Computed properties of TaWAlN3 (Cm)

This crystal was modelled from TaWMoN3 (Cm; itself made from WN by substitution) by replacing Mo by Al.

Quantum ESPRESSO relaxed the cell in PBE, with GBRV 1.5 ultrasoft PBE pseudopotentials, cutoffs of 50 Ry for the orbitals and 400 Ry for the density, and Gaussian smearing of 0.1 eV. A copy was also relaxed with the machine-learned potential PET-MAD-S 1.6.

Computing times, on virtual CPUs of a shared server
Method | k-points | One run
PBE (Quantum ESPRESSO) | 14×14×7 | 89 s on 8 CPUs
PET-MAD-S 1.6 | n/a | under 1 s on 1 CPU
One run is the wall time to compute the 6-atom cell from scratch, at fixed geometry with those k-points, plus any analysis of its bands, orbitals and charges, which differs between methods.

The density of states is a broadened average over interpolated bands, and can be 20% or more from the value at the Fermi level itself.

The crystal is monoclinic (Cm). Its primitive cell in extended XYZ format, in Å:
6
Lattice="3.7832 -1.4349 -0.0662 3.7832 1.4349 -0.0662 -1.1178 0 5.6695" pbc="T T T"
N 3.27 0 0.551
N 5.377 0 2.413
N 0.016 0 4.387
Al 5.296 0 4.66
Ta 3.248 0 2.757
W 1.064 0 0.92

Method | Formation energy (eV/atom) | Volume per atom (Å³) | Bulk modulus (GPa) | Density of states at E_F (states/eV per atom)
PBE | −0.574 | 10.22 | n/a | 0.45
PET-MAD-S 1.6 | −0.787 | 9.97 | 270 | n/a

It has no band gap in PBE, and the states at the Fermi level are mainly Ta d and W d.

At 0 K, PET-MAD-S 1.6 finds no imaginary vibration in a supercell of 48 atoms.